Orthorhombic Mo2VN3 from first principles

Mo2VN3 was built from Nb2VN3 (Amm2; itself made from NbN by substitution) by replacing Nb by Mo.

PBEsol: plane-wave DFT, gave the structure
HSE06: hybrid DFT, relaxed for itself

Computing times, on virtual CPUs of a shared Intel Xeon server
Method | k-points | One run
PBEsol | 14×13×13 | 2.9 min on 1 CPU
r2SCAN | 14×13×13 | 1.8 min on 2 CPUs
HSE06 | 11×11×11 | 99 s on 8 CPUs
PBEsol+DMFT (w2dynamics) | 12×12×12 | not given
One run is the wall time to compute the 6-atom cell from scratch, at fixed geometry with those k-points, plus any analysis of its bands, orbitals and charges, which differs between methods. DMFT's k-points and times are for primitive cells, which can have fewer atoms, and one run covers its bands and all the iterations of its loop.

The plasma energy is the unscreened one, from the bands' slopes on the Fermi surface, which was sampled on a fine grid of its own, and not on the k-mesh. It is not the plasmon's energy, which is shifted by transitions between bands. Among metals that have been measured, Drude fits to optical data mostly come within 10% of such values for simple and noble metals. They are up to about 40% lower for transition metals and their compounds, and lower still for strongly correlated ones. The mean over directions is a root mean square. The resistivity is only the part that phonons cause in a perfect, ordered crystal, by the Boltzmann equation with harmonic phonons and no thermal expansion. In tests, half of 74 compounds measured 1.1 to 2 times r2SCAN's value, or 1.2 to 2.1 times PBEsol's, in part from their defects. A quarter measured more, carbides often several times as much, and a few about a third less than was computed. The mean over directions is the inverse of the mean conductivity, and is near a polycrystal's value. HSE06 tends to make a metal's bands too wide and its moments too large, so a GGA is often nearer to measurement.

The crystal is orthorhombic (Amm2). Its primitive cell in POSCAR format:
Mo2VN3
1.0
-2.7549 0 0
0 2.8128 0
0 -1.4064 -7.2793
N V Mo
3 1 2
Direct
0 0.4409 0.8818
0 0.1105 0.221
0 0.7824 0.5648
0.5 0.8892 0.7783
0.5 0.5525 0.1051
0.5 0.2245 0.4491

Method | Formation energy (eV/atom) | Volume per atom (Å³) | Resistivity from phonons at 300 K (mean over directions), in μΩ cm | Drude plasma energy (mean over directions), in eV
PBEsol | −0.801 | 9.40 | 16.8 | 5.58
HSE06 | −0.609 | 9.35 | n/a | n/a

It has no band gap in PBEsol, and the states at the Fermi level are mainly Mo d and V d. It has none in HSE06 either. r2SCAN in a DFT program disagrees on the resistivity from phonons at 300 K (mean over directions), giving 21.7 μΩ cm. Dynamical mean-field theory (PBEsol+DMFT in w2dynamics; U = 3.7 eV and J = 0.53 eV on Mo d; U = 5.8 eV and J = 0.64 eV on V d; a static U of 6 eV on N p) describes the paramagnet at 600 K. Such results depend on U and J, and some true Mott insulators stay metals. The paramagnet is a Fermi liquid. It has a mass enhancement of 1.1 and no large unscreened d moment.

At 0 K, PBEsol finds no imaginary vibration in a supercell of 750 atoms, though the machine-learned potential SevenNet-0 finds it unstable, with imaginary vibration at the zone centre (down to 114i cm⁻¹).